Relaxed structures: CoGa3

A uniaxial stress strained CoGa3 along [001]. Positive strain is tensile. The atoms and the rest of the lattice relaxed, so that the only stress is the imposed one.

CoGa3 (P42/mnm), relaxed in PBEsol (VASP):
{"group": "P4_2/mnm", "cell": {"a": 6.168, "c": 6.352}, "sites": [["Co", "4f", 0.1537, 0.1537, 0], ["Ga", "4c", 0, 0.5, 0], ["Ga", "8j", 0.1521, 0.8479, 0.2446]]}

CoGa3 (P42/mnm), -0.5% uniaxial strain along [001], relaxed in PBEsol (VASP):
{"group": "P4_2/mnm", "cell": {"a": 6.176, "c": 6.32}, "sites": [["Co", "4f", 0.1536, 0.1536, 0], ["Ga", "4c", 0, 0.5, 0], ["Ga", "8j", 0.1517, 0.8483, 0.2451]]}

CoGa3 (P42/mnm), -0.5% uniaxial strain along [001], relaxed in PBE (GPAW):
{"group": "P4_2/mnm", "cell": {"a": 6.283, "c": 6.458}, "sites": [["Co", "4f", 0.1549, 0.1549, 0], ["Ga", "4c", 0, 0.5, 0], ["Ga", "8j", 0.1523, 0.8477, 0.2437]]}

CoGa3 (P42/mnm), -1% uniaxial strain along [001], relaxed in PBEsol (VASP):
{"group": "P4_2/mnm", "cell": {"a": 6.184, "c": 6.289}, "sites": [["Co", "4f", 0.1535, 0.1535, 0], ["Ga", "4c", 0, 0.5, 0], ["Ga", "8j", 0.1514, 0.8486, 0.2456]]}

CoGa3 (P42/mnm), -1% uniaxial strain along [001], relaxed in PBE (GPAW):
{"group": "P4_2/mnm", "cell": {"a": 6.292, "c": 6.426}, "sites": [["Co", "4f", 0.1548, 0.1548, 0], ["Ga", "4c", 0, 0.5, 0], ["Ga", "8j", 0.152, 0.848, 0.2442]]}

CoGa3 (P42/mnm), -1.5% uniaxial strain along [001], relaxed in PBEsol (VASP):
{"group": "P4_2/mnm", "cell": {"a": 6.193, "c": 6.257}, "sites": [["Co", "4f", 0.1534, 0.1534, 0], ["Ga", "4c", 0, 0.5, 0], ["Ga", "8j", 0.151, 0.849, 0.2462]]}

CoGa3 (P42/mnm), -1.5% uniaxial strain along [001], relaxed in PBE (GPAW):
{"group": "P4_2/mnm", "cell": {"a": 6.3, "c": 6.393}, "sites": [["Co", "4f", 0.1547, 0.1547, 0], ["Ga", "4c", 0, 0.5, 0], ["Ga", "8j", 0.1516, 0.8484, 0.2447]]}

CoGa3 (P42/mnm), -1.5% uniaxial strain along [001], other dimensions held, relaxed in PBEsol (VASP):
{"group": "P4_2/mnm", "cell": {"a": 6.168, "c": 6.257}, "sites": [["Co", "4f", 0.1531, 0.1531, 0], ["Ga", "4c", 0, 0.5, 0], ["Ga", "8j", 0.1511, 0.8489, 0.2464]]}

CoGa3 (P42/mnm), -1.5% uniaxial strain along [001], other dimensions held, relaxed in PBE (GPAW):
{"group": "P4_2/mnm", "cell": {"a": 6.275, "c": 6.393}, "sites": [["Co", "4f", 0.1544, 0.1544, 0], ["Ga", "4c", 0, 0.5, 0], ["Ga", "8j", 0.1518, 0.8482, 0.2448]]}
